Relaxed structures: Ba3Hf2PbO9

In Ba3Hf2PbO9, every Ba atom was replaced by Ca or Sr. Each began in the structure of Ba3Hf2PbO9, and the atoms and the lattice relaxed within its symmetry.

Ba3Hf2PbO9 (P-3m1), relaxed in r2SCAN (our DFT code):
{"group": "P-3m1", "cell": {"a": 5.953, "c": 7.295}, "sites": [["Ba", "1a", 0, 0, 0], ["Ba", "2d", "1/3", "2/3", 0.336], ["Hf", "2d", "1/3", "2/3", 0.8379], ["O", "3e", 0, 0.5, 0], ["O", "6i", 0.1702, 0.3404, 0.6718], ["Pb", "1b", 0, 0, 0.5]]}

Ba3Hf2PbO9 (P-3m1), relaxed in LDA (GPAW):
{"group": "P-3m1", "cell": {"a": 5.878, "c": 7.203}, "sites": [["Ba", "1a", 0, 0, 0], ["Ba", "2d", "1/3", "2/3", 0.3355], ["Hf", "2d", "1/3", "2/3", 0.8376], ["O", "3e", 0, 0.5, 0], ["O", "6i", 0.17, 0.34, 0.6717], ["Pb", "1b", 0, 0, 0.5]]}

Ba3Hf2PbO9 (P-3m1), relaxed in TM (VASP):
{"group": "P-3m1", "cell": {"a": 5.947, "c": 7.289}, "sites": [["Ba", "1a", 0, 0, 0], ["Ba", "2d", "1/3", "2/3", 0.3361], ["Hf", "2d", "1/3", "2/3", 0.8388], ["O", "3e", 0, 0.5, 0], ["O", "6i", 0.1708, 0.3415, 0.6728], ["Pb", "1b", 0, 0, 0.5]]}

Ba3Hf2PbO9 (P-3m1), relaxed in PBEsol0 (our DFT code):
{"group": "P-3m1", "cell": {"a": 5.892, "c": 7.219}, "sites": [["Ba", "1a", 0, 0, 0], ["Ba", "2d", "1/3", "2/3", 0.3356], ["Hf", "2d", "1/3", "2/3", 0.837], ["O", "3e", 0, 0.5, 0], ["O", "6i", 0.1695, 0.339, 0.6708], ["Pb", "1b", 0, 0, 0.5]]}

Ba3Hf2PbO9 (P-3m1), relaxed in HSE06 (VASP):
{"group": "P-3m1", "cell": {"a": 5.926, "c": 7.262}, "sites": [["Ba", "1a", 0, 0, 0], ["Ba", "2d", "1/3", "2/3", 0.3355], ["Hf", "2d", "1/3", "2/3", 0.8377], ["O", "3e", 0, 0.5, 0], ["O", "6i", 0.1701, 0.3402, 0.6717], ["Pb", "1b", 0, 0, 0.5]]}

Ca3Hf2PbO9 (P-3m1), unstable to distortion according to a learned potential, relaxed in PBEsol (our DFT code):
{"group": "P-3m1", "cell": {"a": 5.759, "c": 7.338}, "sites": [["Ca", "1a", 0, 0, 0], ["Ca", "2d", "1/3", "2/3", 0.2507], ["Hf", "2d", "1/3", "2/3", 0.822], ["O", "3e", 0, 0.5, 0], ["O", "6i", 0.161, 0.3219, 0.6879], ["Pb", "1b", 0, 0, 0.5]]}

Ca3Hf2PbO9 (P-3m1), unstable to distortion according to a learned potential, relaxed in r2SCAN+rVV10 (our DFT code):
{"group": "P-3m1", "cell": {"a": 5.763, "c": 7.282}, "sites": [["Ca", "1a", 0, 0, 0], ["Ca", "2d", "1/3", "2/3", 0.2622], ["Hf", "2d", "1/3", "2/3", 0.824], ["O", "3e", 0, 0.5, 0], ["O", "6i", 0.1618, 0.3237, 0.6852], ["Pb", "1b", 0, 0, 0.5]]}

Ca3Hf2PbO9 (P-3m1), unstable to distortion according to a learned potential, relaxed in TM (VASP):
{"group": "P-3m1", "cell": {"a": 5.775, "c": 7.308}, "sites": [["Ca", "1a", 0, 0, 0], ["Ca", "2d", "1/3", "2/3", 0.2676], ["Hf", "2d", "1/3", "2/3", 0.8265], ["O", "3e", 0, 0.5, 0], ["O", "6i", 0.1626, 0.3252, 0.6858], ["Pb", "1b", 0, 0, 0.5]]}

Ca3Hf2PbO9 (P-3m1), unstable to distortion according to a learned potential, relaxed in PBEsol0 (our DFT code):
{"group": "P-3m1", "cell": {"a": 5.731, "c": 7.247}, "sites": [["Ca", "1a", 0, 0, 0], ["Ca", "2d", "1/3", "2/3", 0.2577], ["Hf", "2d", "1/3", "2/3", 0.8223], ["O", "3e", 0, 0.5, 0], ["O", "6i", 0.1613, 0.3226, 0.6847], ["Pb", "1b", 0, 0, 0.5]]}

Ca3Hf2PbO9 (P-3m1), unstable to distortion according to a learned potential, relaxed in HSE06 (VASP):
{"group": "P-3m1", "cell": {"a": 5.759, "c": 7.27}, "sites": [["Ca", "1a", 0, 0, 0], ["Ca", "2d", "1/3", "2/3", 0.2632], ["Hf", "2d", "1/3", "2/3", 0.8242], ["O", "3e", 0, 0.5, 0], ["O", "6i", 0.1626, 0.3252, 0.6841], ["Pb", "1b", 0, 0, 0.5]]}

Sr3Hf2PbO9 (P-3m1), unstable to distortion according to a learned potential, relaxed in LDA (GPAW):
{"group": "P-3m1", "cell": {"a": 5.799, "c": 7.108}, "sites": [["Hf", "2d", "1/3", "2/3", 0.8371], ["O", "3e", 0, 0.5, 0], ["O", "6i", 0.1693, 0.3387, 0.6713], ["Pb", "1b", 0, 0, 0.5], ["Sr", "1a", 0, 0, 0], ["Sr", "2d", "1/3", "2/3", 0.3346]]}

Sr3Hf2PbO9 (P-3m1), unstable to distortion according to a learned potential, relaxed in r2SCAN+rVV10 (our DFT code):
{"group": "P-3m1", "cell": {"a": 5.853, "c": 7.173}, "sites": [["Hf", "2d", "1/3", "2/3", 0.8375], ["O", "3e", 0, 0.5, 0], ["O", "6i", 0.1696, 0.3392, 0.6711], ["Pb", "1b", 0, 0, 0.5], ["Sr", "1a", 0, 0, 0], ["Sr", "2d", "1/3", "2/3", 0.3363]]}

Sr3Hf2PbO9 (P-3m1), unstable to distortion according to a learned potential, relaxed in TM (VASP):
{"group": "P-3m1", "cell": {"a": 5.87, "c": 7.196}, "sites": [["Hf", "2d", "1/3", "2/3", 0.8384], ["O", "3e", 0, 0.5, 0], ["O", "6i", 0.1702, 0.3403, 0.6722], ["Pb", "1b", 0, 0, 0.5], ["Sr", "1a", 0, 0, 0], ["Sr", "2d", "1/3", "2/3", 0.3361]]}

Sr3Hf2PbO9 (P-3m1), unstable to distortion according to a learned potential, relaxed in PBEsol0 (our DFT code):
{"group": "P-3m1", "cell": {"a": 5.817, "c": 7.128}, "sites": [["Hf", "2d", "1/3", "2/3", 0.8367], ["O", "3e", 0, 0.5, 0], ["O", "6i", 0.1691, 0.3382, 0.6704], ["Pb", "1b", 0, 0, 0.5], ["Sr", "1a", 0, 0, 0], ["Sr", "2d", "1/3", "2/3", 0.3356]]}

Sr3Hf2PbO9 (P-3m1), unstable to distortion according to a learned potential, relaxed in HSE06 (VASP):
{"group": "P-3m1", "cell": {"a": 5.848, "c": 7.167}, "sites": [["Hf", "2d", "1/3", "2/3", 0.8373], ["O", "3e", 0, 0.5, 0], ["O", "6i", 0.1696, 0.3392, 0.6713], ["Pb", "1b", 0, 0, 0.5], ["Sr", "1a", 0, 0, 0], ["Sr", "2d", "1/3", "2/3", 0.3352]]}

Sr3Hf2PbO9 (P-3m1), held on the lattice of Ba3Hf2PbO9, relaxed in r2SCAN (our DFT code):
{"group": "P-3m1", "cell": {"a": 5.953, "c": 7.295}, "sites": [["Hf", "2d", "1/3", "2/3", 0.8382], ["O", "3e", 0, 0.5, 0], ["O", "6i", 0.17, 0.34, 0.6714], ["Pb", "1b", 0, 0, 0.5], ["Sr", "1a", 0, 0, 0], ["Sr", "2d", "1/3", "2/3", 0.3378]]}

Sr3Hf2PbO9 (P-3m1), held on the lattice of Ba3Hf2PbO9, relaxed in PBEsol (our DFT code):
{"group": "P-3m1", "cell": {"a": 5.929, "c": 7.266}, "sites": [["Hf", "2d", "1/3", "2/3", 0.8383], ["O", "3e", 0, 0.5, 0], ["O", "6i", 0.1701, 0.3403, 0.672], ["Pb", "1b", 0, 0, 0.5], ["Sr", "1a", 0, 0, 0], ["Sr", "2d", "1/3", "2/3", 0.3369]]}

Sr3Hf2PbO9 (P-3m1), held on the lattice of Ba3Hf2PbO9, relaxed in r2SCAN+rVV10 (our DFT code):
{"group": "P-3m1", "cell": {"a": 5.934, "c": 7.272}, "sites": [["Hf", "2d", "1/3", "2/3", 0.838], ["O", "3e", 0, 0.5, 0], ["O", "6i", 0.1699, 0.3398, 0.6713], ["Pb", "1b", 0, 0, 0.5], ["Sr", "1a", 0, 0, 0], ["Sr", "2d", "1/3", "2/3", 0.3375]]}

Sr3Hf2PbO9 (P-3m1), held on the lattice of Ba3Hf2PbO9, relaxed in TM (VASP):
{"group": "P-3m1", "cell": {"a": 5.947, "c": 7.289}, "sites": [["Hf", "2d", "1/3", "2/3", 0.8389], ["O", "3e", 0, 0.5, 0], ["O", "6i", 0.1705, 0.3409, 0.6726], ["Pb", "1b", 0, 0, 0.5], ["Sr", "1a", 0, 0, 0], ["Sr", "2d", "1/3", "2/3", 0.3366]]}

Sr3Hf2PbO9 (P-3m1), held on the lattice of Ba3Hf2PbO9, relaxed in PBEsol0 (our DFT code):
{"group": "P-3m1", "cell": {"a": 5.892, "c": 7.219}, "sites": [["Hf", "2d", "1/3", "2/3", 0.8371], ["O", "3e", 0, 0.5, 0], ["O", "6i", 0.1693, 0.3387, 0.6705], ["Pb", "1b", 0, 0, 0.5], ["Sr", "1a", 0, 0, 0], ["Sr", "2d", "1/3", "2/3", 0.3368]]}

Sr3Hf2PbO9 (P-3m1), held on the lattice of Ba3Hf2PbO9, relaxed in HSE06 (VASP):
{"group": "P-3m1", "cell": {"a": 5.926, "c": 7.262}, "sites": [["Hf", "2d", "1/3", "2/3", 0.8376], ["O", "3e", 0, 0.5, 0], ["O", "6i", 0.1698, 0.3397, 0.6716], ["Pb", "1b", 0, 0, 0.5], ["Sr", "1a", 0, 0, 0], ["Sr", "2d", "1/3", "2/3", 0.3356]]}
